Relaxed structures: SnSe2

In SnSe2, one Sn atom in 9 was replaced by Ga or In. All runs used one cell of 27 atoms, in which the atoms and the lattice relaxed.

Ga substituting for Sn in SnSe2 (P-3m1), 1 in 9, spin-polarized, relaxed in PBE+D3(BJ) (VASP):
{"group": "R-3m", "cell": {"a": 11.547, "c": 17.434}, "sites": [["Ga", "3a", 0, 0, 0], ["Se", "18h", 0.1077, 0.2154, 0.9114], ["Se", "18h", 0.1104, 0.5552, 0.9092], ["Se", "18h", 0.1108, 0.2216, 0.5761], ["Sn", "6c", 0, 0, 0.3327], ["Sn", "18f", 0, 0.3316, 0]]}
